Crystal record: LaSc2In2N5 (C2/m)

This crystal was derived from YSc2In2N5 (C2/m; itself made from ScN by substitution) by replacing Y by La.

How was it computed?
The geometry is from r2SCAN (VASP, 520 eV cutoff) under symmetry constraints. Single-point runs followed with G0W0@r2SCAN (VASP).

Computing times, on virtual CPUs of a shared Intel Xeon server
Method | k-points | One run
r2SCAN (VASP) | 8×8×8 | 4.4 min on 8 CPUs
HSE06 (VASP) | 5×5×5 | 72 min on 16 CPUs
G0W0@r2SCAN (VASP) | 4×4×4 | 29 min on 16 CPUs
One run is the wall time to compute the 10-atom cell from scratch, at fixed geometry with those k-points, plus any analysis of its bands, orbitals and charges, which differs between methods.

The G0W0@r2SCAN gap is rough, as its basis and k-mesh aren't fully converged. The thermal expansion is from quasi-harmonic theory to first order, for the perfect crystal. Against 74 measured crystals, r2SCAN's mean coefficient was typically 10% off, and one time in ten 30% or more. PBEsol's was no worse, at 9% and 21%. The phonons were computed in supercells, with k-meshes of their own. The learned potential's expansion is only a rough guide: typically 10% off PBEsol's, and at times a third or more.

Where are the atoms?
The crystal is monoclinic (C2/m). Its primitive cell in extended XYZ format, in Å:
10
Lattice="0 -3.3429 0 -5.4334 1.6715 -0.027 -1.5166 1.6715 -7.3693" pbc="T T T"
N -1.9 0 -4.602
N -5.05 0 -2.795
N -2.53 -1.671 -1.317
N 0 0 0
N -4.42 1.671 -6.079
Sc -3.956 0 -0.658
Sc -2.994 0 -6.738
La -3.475 1.671 -3.698
In -5.984 0 -5.307
In -0.966 0 -2.09

What does the calculation predict?
Property | r2SCAN | G0W0@r2SCAN
Band gap (eV) | 1.77 | 2.25
Formation energy (eV/atom) | −1.114 | n/a
Volume per atom (Å³) | 13.37 | n/a
Mean linear thermal expansion coefficient at 300 K (10⁻⁶/K) | 10.9 | n/a

In r2SCAN the gap is indirect; the valence edge is mainly N p; the conduction edge is mainly Sc d. The machine-learned potential PET-OMAD-S disagrees on the mean linear thermal expansion coefficient at 300 K, giving 20.7 × 10⁻⁶/K.

What is known of its stability?
At 0 K, r2SCAN finds no imaginary vibration at the zone centre.